Relaxed structures: Cs2SeSO5

In Cs2SeSO5, every Cs atom was replaced by K, Rb or Tl. Each began in the structure of Cs2SeSO5, and the atoms and the lattice relaxed within its symmetry.

Cs2SeSO5 (P1), relaxed in HSE06 (our DFT code):
9
Lattice="5.7814 0.086 0.5618 0.1357 5.3918 -0.3811 2.1945 1.7436 7.3352" pbc="T T T"
Cs 0.299 5.086 -0.14
O 3.301 3.77 0.451
O 5.314 6.042 3.259
Cs 3.035 3.648 3.577
S 5.803 6.281 4.636
O 7.112 1.213 5.016
O 5.849 4.661 5.199
O 3.653 4.033 6.616
Se 5.279 4.161 6.867

Cs2SeSO5 (P1), relaxed in r2SCAN+rVV10 (our DFT code):
9
Lattice="5.5912 0.1709 0.4466 0.216 5.2536 -0.342 2.0229 1.7736 7.117" pbc="T T T"
Cs 0.435 4.926 -0.04
O 3.364 3.683 0.4
O 4.834 0.909 3.413
Cs 2.907 3.608 3.427
S 5.555 6.3 4.464
O 6.793 1.361 4.816
O 5.594 4.614 4.894
O 3.501 3.941 6.449
Se 5.144 4.084 6.616

Cs2SeSO5 (P1), relaxed in LDA (CP2K):
9
Lattice="5.5239 0.1747 0.4849 0.2255 5.1106 -0.42 2.0504 1.6237 7.1036" pbc="T T T"
Cs 0.383 4.794 -0.101
O 3.259 3.629 0.386
Cs 2.941 3.444 3.393
O 4.854 0.893 3.451
O 1.32 1.072 4.39
S 5.595 6.094 4.435
O 5.568 4.404 4.824
O 3.436 3.704 6.374
Se 5.091 3.867 6.57

K2SeSO5 (P1), relaxed in PBEsol (our DFT code):
9
Lattice="5.2578 0.1227 0.4544 0.163 4.8599 -0.2819 1.944 1.6707 6.6173" pbc="T T T"
K 0.269 4.441 -0.034
O 2.968 3.504 0.55
O 4.725 0.922 2.998
K 2.787 3.395 3.302
O 1.426 1.09 4.022
S 5.361 5.885 4.13
O 5.244 4.211 4.567
O 3.095 3.577 6.072
Se 4.735 3.742 6.319

K2SeSO5 (P1), relaxed in r2SCAN (our DFT code):
9
Lattice="5.1677 0.1298 0.4592 0.16 4.9415 -0.2313 1.9147 1.7689 6.6395" pbc="T T T"
K 0.273 4.528 -0.034
O 2.918 3.547 0.594
O 4.638 0.87 2.997
K 2.749 3.535 3.34
O 1.372 1.199 4.021
S 5.237 5.998 4.172
O 5.212 4.34 4.675
O 3.038 3.734 6.117
Se 4.665 3.887 6.401

K2SeSO5 (P1), relaxed in r2SCAN+rVV10 (our DFT code):
9
Lattice="5.1165 0.1622 0.416 0.1879 4.8669 -0.1784 1.8648 1.8174 6.5195" pbc="T T T"
K 0.306 4.426 0.045
O 2.927 3.504 0.603
O 4.534 1.005 2.881
K 2.719 3.53 3.295
O 1.348 1.232 3.934
S 5.183 6.011 4.109
O 5.143 4.346 4.567
O 3.003 3.715 6.045
Se 4.631 3.883 6.307

K2SeSO5 (P1), relaxed in LDA (CP2K):
9
Lattice="5.0926 0.1835 0.3989 0.2135 4.7186 -0.2191 1.8463 1.7184 6.4194" pbc="T T T"
K 0.299 4.262 0.074
O 2.905 3.441 0.563
O 4.558 1.13 2.813
K 2.703 3.35 3.218
O 1.418 1.118 3.925
S 5.232 5.873 4.016
O 5.065 4.199 4.372
O 2.953 3.507 5.919
Se 4.597 3.703 6.156

Rb2SeSO5 (P1), relaxed in PBEsol (our DFT code):
9
Lattice="5.458 0.123 0.493 0.169 5.0348 -0.3432 2.0396 1.6659 6.9082" pbc="T T T"
Rb 0.295 4.663 -0.089
O 3.116 3.593 0.494
O 4.871 0.847 3.264
Rb 2.905 3.461 3.398
O 1.392 1.09 4.202
S 5.54 6.014 4.324
O 5.483 4.336 4.783
O 3.316 3.695 6.283
Se 4.96 3.852 6.519

Rb2SeSO5 (P1), relaxed in r2SCAN (our DFT code):
9
Lattice="5.3865 0.1403 0.4913 0.1774 5.1186 -0.3032 2.0115 1.755 6.938" pbc="T T T"
Rb 0.317 4.753 -0.078
O 3.092 3.642 0.514
O 4.976 5.955 2.965
Rb 2.874 3.568 3.427
O 1.334 1.177 4.224
S 5.441 6.14 4.366
O 5.448 4.474 4.864
O 3.283 3.842 6.33
Se 4.914 3.995 6.581

Rb2SeSO5 (P1), relaxed in r2SCAN+rVV10 (our DFT code):
9
Lattice="5.3389 0.1684 0.4395 0.2006 5.0309 -0.2326 1.9491 1.8224 6.8068" pbc="T T T"
Rb 0.351 4.628 0.023
O 3.108 3.581 0.53
O 4.693 0.981 3.134
Rb 2.826 3.584 3.38
O 1.297 1.231 4.134
S 5.374 6.154 4.302
O 5.368 4.479 4.754
O 3.238 3.825 6.255
Se 4.871 3.991 6.483

Rb2SeSO5 (P1), relaxed in LDA (CP2K):
9
Lattice="5.3195 0.1759 0.4374 0.2156 4.8839 -0.2918 1.9463 1.6966 6.7416" pbc="T T T"
Rb 0.329 4.482 0.005
O 3.078 3.518 0.496
O 4.704 1.019 3.109
Rb 2.831 3.418 3.312
O 1.37 1.12 4.124
S 5.42 5.972 4.227
O 5.331 4.289 4.612
O 3.196 3.605 6.146
Se 4.844 3.786 6.372

Tl2SeSO5 (P1), relaxed in PBEsol (our DFT code):
9
Lattice="5.5017 0.1687 0.5098 0.1651 4.657 0.2037 2.0836 2.294 6.8902" pbc="T T T"
O 2.851 3.161 0.722
Tl 5.622 4.052 1.257
O 5.616 1.662 3.06
Tl 2.823 3.82 3.749
O 1.507 1.6 4.572
S 5.594 1.654 4.553
O 5.456 4.647 4.998
O 3.241 3.84 6.353
Se 4.866 4.05 6.716

Tl2SeSO5 (P1), relaxed in r2SCAN (our DFT code):
9
Lattice="5.4359 0.142 0.4588 0.1252 4.7702 0.2979 1.9714 2.4731 6.9457" pbc="T T T"
O 2.842 3.162 0.747
Tl 5.527 4.077 1.265
O 5.535 1.662 3.035
Tl 2.672 4.043 3.81
S 5.44 1.722 4.515
O 1.371 1.804 4.639
O 5.361 4.818 5.118
O 3.108 4.082 6.402
Se 4.72 4.245 6.801

Tl2SeSO5 (P1), relaxed in r2SCAN+rVV10 (our DFT code):
9
Lattice="5.297 0.1656 0.4417 0.1387 4.7343 0.3118 1.916 2.4912 6.8347" pbc="T T T"
O 2.803 3.122 0.77
Tl 5.395 4.088 1.28
O 5.346 1.716 2.959
Tl 2.634 4.061 3.703
S 5.28 1.757 4.442
O 1.358 1.83 4.558
O 5.251 4.808 5.036
O 2.998 4.084 6.309
Se 4.611 4.222 6.712

Tl2SeSO5 (P1), relaxed in LDA (CP2K):
9
Lattice="5.3348 0.2197 0.5092 0.2002 4.556 0.2018 2.0444 2.2697 6.7527" pbc="T T T"
O 2.793 3.119 0.74
Tl 5.446 4.043 1.288
O 5.495 1.736 2.971
Tl 2.788 3.755 3.638
O 1.513 1.583 4.513
S 5.442 1.694 4.466
O 5.341 4.591 4.858
O 3.123 3.768 6.239
Se 4.754 3.971 6.603

Tl2SeSO5 (P1), held on the lattice of Cs2SeSO5, relaxed in HSE06 (our DFT code):
9
Lattice="5.7802 0.0881 0.5633 0.1377 5.3858 -0.3822 2.197 1.7409 7.337" pbc="T T T"
Tl 5.763 5.14 0.479
O 3.418 3.912 0.589
O 5.252 5.462 3.283
O 1.594 6.146 3.629
Tl 3.046 3.879 3.687
S 5.935 6.029 4.477
O 6.068 4.625 5.456
O 3.583 4.683 6.517
Se 5.141 4.368 6.994

Tl2SeSO5 (P1), held on the lattice of Cs2SeSO5, relaxed in PBEsol (our DFT code):
9
Lattice="5.6812 0.1318 0.5317 0.1845 5.2623 -0.4193 2.1452 1.6622 7.2216" pbc="T T T"
Tl 5.671 5.055 0.359
O 3.348 3.867 0.562
O 5.222 5.43 3.123
Tl 3.06 3.784 3.631
O 1.653 6.057 3.613
S 5.874 5.953 4.37
O 6.003 4.46 5.293
O 3.478 4.464 6.356
Se 5.066 4.199 6.855

Tl2SeSO5 (P1), held on the lattice of Cs2SeSO5, relaxed in r2SCAN (our DFT code):
9
Lattice="5.6584 0.1465 0.5302 0.193 5.3424 -0.3916 2.1318 1.7342 7.2804" pbc="T T T"
Tl 5.685 5.166 0.304
O 3.314 3.965 0.516
O 5.276 5.517 3.181
Tl 3.057 3.868 3.68
O 1.647 6.167 3.778
S 5.846 6.051 4.449
O 5.952 4.552 5.372
O 3.453 4.587 6.406
Se 5.026 4.34 6.93

Tl2SeSO5 (P1), held on the lattice of Cs2SeSO5, relaxed in r2SCAN+rVV10 (our DFT code):
9
Lattice="5.5914 0.1704 0.4423 0.2149 5.2487 -0.3302 2.0172 1.7879 7.1165" pbc="T T T"
Tl 5.716 5.129 0.225
O 3.279 3.943 0.504
O 5.167 5.533 3.051
Tl 2.98 3.819 3.58
O 1.584 6.157 3.775
S 5.716 6.048 4.336
O 5.817 4.532 5.225
O 3.338 4.484 6.305
Se 4.929 4.323 6.809

Tl2SeSO5 (P1), held on the lattice of Cs2SeSO5, relaxed in LDA (CP2K):
9
Lattice="5.5225 0.174 0.476 0.2256 5.1161 -0.4239 2.0398 1.6194 7.0918" pbc="T T T"
Tl 5.589 5.004 0.321
O 3.291 3.798 0.546
O 5.032 5.396 2.992
Tl 2.981 3.616 3.545
O 1.652 5.931 3.526
S 5.713 5.882 4.241
O 5.839 4.364 5.114
O 3.326 4.258 6.242
Se 4.942 4.061 6.712
